Trigonal YGa2Si2 from first principles

YGa2Si2 was modelled from LaGa2Si2 (P-3m1) by replacing La by Y.

How was it computed?
We optimised the atoms and lattice with plane-wave r2SCAN in our DFT code, keeping the symmetry. For comparison we relaxed it with the hybrid HSE06 (our DFT code).

Computing times, on virtual CPUs of a shared AMD EPYC server
Method | k-points | One run
r2SCAN (our DFT code) | 10×10×6 | 37 s on 1 CPU
r2SCAN+rVV10 (our DFT code) | 10×10×6 | 25 s on 1 CPU
HSE06 (our DFT code) | 8×8×5 | 44 s on 2 CPUs
HSEsol+SOC (our DFT code) | 8×8×5 | 90 s on 8 CPUs
One run is the wall time to compute the 5-atom cell from scratch, at fixed geometry with those k-points, plus any analysis of its bands, orbitals and charges, which differs between methods.

The plasma energy is the unscreened one, from the bands' slopes on the Fermi surface, which was sampled on a fine grid of its own, and not on the k-mesh. It is not the plasmon's energy, which is shifted by transitions between bands. Among metals that have been measured, Drude fits to optical data mostly come within 10% of such values for simple and noble metals. They are up to about 40% lower for transition metals and their compounds, and lower still for strongly correlated ones. The mean over directions is a root mean square, and can be far from the value in any one direction: here the values in the basal plane and along c differ by a factor of up to 1.8. The resistivity is only the part that phonons cause in a perfect, ordered crystal, by the Boltzmann equation with harmonic phonons and no thermal expansion. In tests, half of 74 compounds measured 1.1 to 2 times r2SCAN's value, or 1.2 to 2.1 times PBEsol's, in part from their defects. A quarter measured more, carbides often several times as much, and a few about a third less than was computed. The mean over directions is the inverse of the mean conductivity, and is near a polycrystal's value. HSE06 tends to make a metal's bands too wide and its moments too large, so a GGA is often nearer to measurement.

Where are the atoms?
The crystal is trigonal (P-3m1). Its primitive cell in JSON:
{"lattice_angstrom": [[4.2599, 0.0, 0.0], [-2.1299, 3.6891, 0.0], [0.0, 0.0, 6.3872]], "species": ["Si", "Si", "Ga", "Ga", "Y"], "fractional": [[0.3333, 0.6667, 0.7276], [0.6667, 0.3333, 0.2724], [0.3333, 0.6667, 0.3382], [0.6667, 0.3333, 0.6618], [0.0, 0.0, 0.0]]}

What does the calculation predict?
Property | Method and value
Formation energy (eV/atom) | r2SCAN gives −0.352, HSE06 gives −0.339
Volume per atom (Å³) | r2SCAN gives 20.08, HSE06 gives 20.15
Resistivity from phonons at 300 K (mean over directions), in μΩ cm | r2SCAN gives 17.7
Drude plasma energy (mean over directions), in eV | r2SCAN gives 4.82

It has no band gap in r2SCAN. It has none in HSE06 or HSEsol+SOC either. MS-B86bl in the program VASP has no result, as its relaxation didn't settle in 14 steps.

What is known of its stability?
At 0 K, r2SCAN finds no imaginary vibration in a supercell of 160 atoms.